Crystal record: SnHfMoS6 (P3m1)

This crystal was modelled from SnZrMoS6 (P3m1; itself made from SnS2 by substitution) by replacing Zr by Hf.

How was it computed?
We optimised the atoms and lattice with plane-wave r2SCAN+rVV10 in our DFT code, keeping the symmetry. For comparison we relaxed it with rVV10 (our DFT code).

Computing times, on virtual CPUs of a shared Intel Xeon server
Method | k-points | One run
r2SCAN+rVV10 (our DFT code) | 10×10×2 | 96 s on 1 CPU
r2SCAN+rVV10 (VASP) | 10×10×2 | not given
rVV10 (our DFT code) | 10×10×2 | 85 s on 1 CPU
OFR2 (VASP) | 10×10×2 | not given
r2SCAN+rVV10 (VASP, second run) | 10×10×2 | not given
HSE06 (our DFT code) | 10×10×2 | 2.1 min on 6 CPUs
HSEsol+SOC (our DFT code) | 10×10×2 | 9.8 min on 16 CPUs
PBEsol+DMFT (w2dynamics) | 12×12×2 | not given
One run is the wall time to compute the 9-atom cell from scratch, at fixed geometry with those k-points, plus any analysis of its bands, orbitals and charges, which differs between methods. DMFT's k-points and times are for primitive cells, which can have fewer atoms, and one run covers its bands and all the iterations of its loop.

A machine-learned potential finds that this structure, once disturbed, distorts and gains at least 50 meV per atom. The formation energy's elemental references include the S8 molecule. The density of states is a broadened average over interpolated bands, and can be 20% or more from the value at the Fermi level itself.

Where are the atoms?
The crystal is trigonal (P3m1). Its primitive cell in POSCAR format:
SnHfMoS6
1.0
3.5264 0 0
-1.7632 3.054 0
0 0 17.5837
S Hf Mo Sn
6 1 1 1
Direct
0.3333 0.6667 0.0903
0.6667 0.3333 0.2545
0.3333 0.6667 0.4136
0.6667 0.3333 0.5772
0.3333 0.6667 0.746
0.6667 0.3333 0.9184
0 0 0.6616
0 0 0.334
0 0 0.0044

What does the calculation predict?
Property | Method and value
Formation energy (eV/atom) | r2SCAN+rVV10 gives −1.012, rVV10 gives −0.900
Volume per atom (Å³) | r2SCAN+rVV10 gives 21.04, rVV10 gives 21.56
Density of states at E_F (states/eV per atom) | r2SCAN+rVV10 gives 0.19, rVV10 gives 0.23

It has no band gap in r2SCAN+rVV10, and the states at the Fermi level are mainly Mo d. It has none in HSE06 or HSEsol+SOC either. Dynamical mean-field theory (PBEsol+DMFT in w2dynamics; U = 3.2 eV and J = 0.53 eV on Mo d; a static U of 3 eV on S p) describes the paramagnet at 600 K. Such results depend on U and J, and some true Mott insulators stay metals. The paramagnet is a Fermi liquid. It has a mass enhancement of 1.4 and no large unscreened d moment.